Relaxed structures: Al5PAs2Sb2

One point defect at a time was put into Al5PAs2Sb2: Al vacancy (site 1 of 5); Cu interstitial. The perfect cell has 40 atoms. Its lattice was held, and the atoms relaxed.

Al5PAs2Sb2 (R3m), relaxed in r2SCAN:
{"group": "R3m", "cell": {"a": 4.125, "c": 50.692}, "sites": [["Al", "3a", 0, 0, 0.001], ["Al", "3a", 0, 0, 0.2013], ["Al", "3a", 0, 0, 0.3981], ["Al", "3a", 0, 0, 0.595], ["Al", "3a", 0, 0, 0.8041], ["As", "3a", 0, 0, 0.1526], ["As", "3a", 0, 0, 0.3495], ["P", "3a", 0, 0, 0.5481], ["Sb", "3a", 0, 0, 0.7516], ["Sb", "3a", 0, 0, 0.9486]]}

Al5PAs2Sb2 (R3m), relaxed in r2SCAN+D3(BJ):
{"group": "R3m", "cell": {"a": 4.105, "c": 50.466}, "sites": [["Al", "3a", 0, 0, 0.1959], ["Al", "3a", 0, 0, 0.4051], ["Al", "3a", 0, 0, 0.6019], ["Al", "3a", 0, 0, 0.7987], ["Al", "3a", 0, 0, 0.9989], ["As", "3a", 0, 0, 0.6505], ["As", "3a", 0, 0, 0.8474], ["P", "3a", 0, 0, 0.4519], ["Sb", "3a", 0, 0, 0.0514], ["Sb", "3a", 0, 0, 0.2483]]}

A neutral Al vacancy (site 1 of 5) in Al5PAs2Sb2 (R3m), 40-atom cell, relaxed in r2SCAN:
{"group": "R3m", "cell": {"a": 8.249, "c": 50.692}, "sites": [["Al", "3a", 0, 0, 0.1955], ["Al", "3a", 0, 0, 0.405], ["Al", "3a", 0, 0, 0.6031], ["Al", "3a", 0, 0, 0.7984], ["Al", "9b", 0.0001, 0.5, 0.7988], ["Al", "9b", 0.007, 0.5035, 0.9977], ["Al", "9b", 0.1668, 0.3337, 0.5292], ["Al", "9b", 0.1678, 0.3355, 0.9376], ["Al", "9b", 0.1761, 0.3521, 0.7387], ["As", "3a", 0, 0, 0.6512], ["As", "3a", 0, 0, 0.8472], ["As", "9b", 0.01, 0.505, 0.6516], ["As", "9b", 0.167, 0.334, 0.1807], ["P", "3a", 0, 0, 0.4518], ["P", "9b", 0.167, 0.334, 0.7854], ["Sb", "3a", 0, 0, 0.0442], ["Sb", "3a", 0, 0, 0.2478], ["Sb", "9b", 0.1675, 0.335, 0.5818], ["Sb", "9b", 0.1689, 0.3377, 0.3843]]}

A neutral Al vacancy (site 1 of 5) in Al5PAs2Sb2 (R3m), 40-atom cell, relaxed in PBEsol:
{"group": "R3m", "cell": {"a": 8.233, "c": 50.583}, "sites": [["Al", "3a", 0, 0, 0.2027], ["Al", "3a", 0, 0, 0.3967], ["Al", "3a", 0, 0, 0.5949], ["Al", "3a", 0, 0, 0.8035], ["Al", "9b", 0.0012, 0.5006, 0.8041], ["Al", "9b", 0.0218, 0.5109, 0.5958], ["Al", "9b", 0.167, 0.3339, 0.5347], ["Al", "9b", 0.1675, 0.335, 0.7276], ["Al", "9b", 0.1723, 0.3446, 0.3362], ["As", "3a", 0, 0, 0.1536], ["As", "3a", 0, 0, 0.3484], ["As", "9b", 0.1669, 0.3338, 0.4858], ["As", "9b", 0.1777, 0.3554, 0.6799], ["P", "3a", 0, 0, 0.548], ["P", "9b", 0.0029, 0.5015, 0.5487], ["Sb", "3a", 0, 0, 0.7506], ["Sb", "3a", 0, 0, 0.9595], ["Sb", "9b", 0.003, 0.5015, 0.7514], ["Sb", "9b", 0.0041, 0.502, 0.9495]]}

A neutral Al vacancy (site 1 of 5) in Al5PAs2Sb2 (R3m), 40-atom cell, relaxed in r2SCAN+D3(BJ):
{"group": "R3m", "cell": {"a": 8.21, "c": 50.466}, "sites": [["Al", "3a", 0, 0, 0.2018], ["Al", "3a", 0, 0, 0.3968], ["Al", "3a", 0, 0, 0.595], ["Al", "3a", 0, 0, 0.8044], ["Al", "9b", 0.0006, 0.5003, 0.8041], ["Al", "9b", 0.0016, 0.5008, 0.3955], ["Al", "9b", 0.02, 0.51, 0.5949], ["Al", "9b", 0.1667, 0.3335, 0.5345], ["Al", "9b", 0.1704, 0.3408, 0.3357], ["As", "3a", 0, 0, 0.153], ["As", "3a", 0, 0, 0.3487], ["As", "9b", 0.0005, 0.5003, 0.1526], ["As", "9b", 0.173, 0.346, 0.6814], ["P", "3a", 0, 0, 0.5481], ["P", "9b", 0.0012, 0.5006, 0.5481], ["Sb", "3a", 0, 0, 0.7519], ["Sb", "3a", 0, 0, 0.9567], ["Sb", "9b", 0.0021, 0.501, 0.7516], ["Sb", "9b", 0.0046, 0.5023, 0.9491]]}

A neutral Cu interstitial in Al5PAs2Sb2 (R3m), 40-atom cell, spin-polarized, relaxed in r2SCAN:
{"group": "R3m", "cell": {"a": 8.249, "c": 50.692}, "sites": [["Al", "3a", 0, 0, 0.1915], ["Al", "3a", 0, 0, 0.4034], ["Al", "3a", 0, 0, 0.5968], ["Al", "3a", 0, 0, 0.7891], ["Al", "3a", 0, 0, 0.9931], ["Al", "9b", 0.0003, 0.5002, 0.597], ["Al", "9b", 0.0009, 0.5005, 0.994], ["Al", "9b", 0.0047, 0.5023, 0.7954], ["Al", "9b", 0.1693, 0.3386, 0.5242], ["Al", "9b", 0.1716, 0.3431, 0.7349], ["As", "3a", 0, 0, 0.6458], ["As", "3a", 0, 0, 0.84], ["As", "9b", 0.1668, 0.3337, 0.9789], ["As", "9b", 0.1669, 0.3337, 0.177], ["Cu", "3a", 0, 0, 0.7338], ["P", "3a", 0, 0, 0.4495], ["P", "9b", 0.1715, 0.3429, 0.7814], ["Sb", "3a", 0, 0, 0.0453], ["Sb", "3a", 0, 0, 0.2439], ["Sb", "9b", 0.0082, 0.5041, 0.0468], ["Sb", "9b", 0.1671, 0.3343, 0.5768]]}

A neutral Cu interstitial in Al5PAs2Sb2 (R3m), 40-atom cell, spin-polarized, relaxed in PBEsol:
{"group": "R3m", "cell": {"a": 8.233, "c": 50.583}, "sites": [["Al", "3a", 0, 0, 0.0962], ["Al", "3a", 0, 0, 0.3086], ["Al", "3a", 0, 0, 0.5073], ["Al", "3a", 0, 0, 0.7111], ["Al", "3a", 0, 0, 0.9032], ["Al", "9b", 0.0059, 0.5029, 0.3092], ["Al", "9b", 0.0113, 0.5057, 0.0984], ["Al", "9b", 0.1667, 0.3334, 0.2363], ["Al", "9b", 0.167, 0.334, 0.8392], ["Al", "9b", 0.169, 0.338, 0.038], ["As", "3a", 0, 0, 0.6604], ["As", "3a", 0, 0, 0.8541], ["As", "9b", 0.0006, 0.5003, 0.6563], ["As", "9b", 0.001, 0.5005, 0.8544], ["Cu", "3a", 0, 0, 0.7659], ["P", "3a", 0, 0, 0.0501], ["P", "9b", 0.0093, 0.5047, 0.0519], ["Sb", "3a", 0, 0, 0.2563], ["Sb", "3a", 0, 0, 0.4552], ["Sb", "9b", 0.0011, 0.5006, 0.2566], ["Sb", "9b", 0.1709, 0.3417, 0.7864]]}

A neutral Cu interstitial in Al5PAs2Sb2 (R3m), 40-atom cell, spin-polarized, relaxed in r2SCAN+D3(BJ):
{"group": "R3m", "cell": {"a": 8.21, "c": 50.466}, "sites": [["Al", "3a", 0, 0, 0.007], ["Al", "3a", 0, 0, 0.2109], ["Al", "3a", 0, 0, 0.4032], ["Al", "3a", 0, 0, 0.5964], ["Al", "3a", 0, 0, 0.8085], ["Al", "9b", 0.0054, 0.5027, 0.8092], ["Al", "9b", 0.0103, 0.5052, 0.5984], ["Al", "9b", 0.1668, 0.3336, 0.7363], ["Al", "9b", 0.1671, 0.3342, 0.3393], ["Al", "9b", 0.1689, 0.3379, 0.5379], ["As", "3a", 0, 0, 0.1601], ["As", "3a", 0, 0, 0.3541], ["As", "9b", 0.0004, 0.5002, 0.1563], ["As", "9b", 0.0005, 0.5002, 0.3544], ["Cu", "3a", 0, 0, 0.2662], ["P", "3a", 0, 0, 0.5504], ["P", "9b", 0.0097, 0.5048, 0.5519], ["Sb", "3a", 0, 0, 0.7562], ["Sb", "3a", 0, 0, 0.9549], ["Sb", "9b", 0.0009, 0.5005, 0.7566], ["Sb", "9b", 0.1709, 0.3419, 0.2866]]}
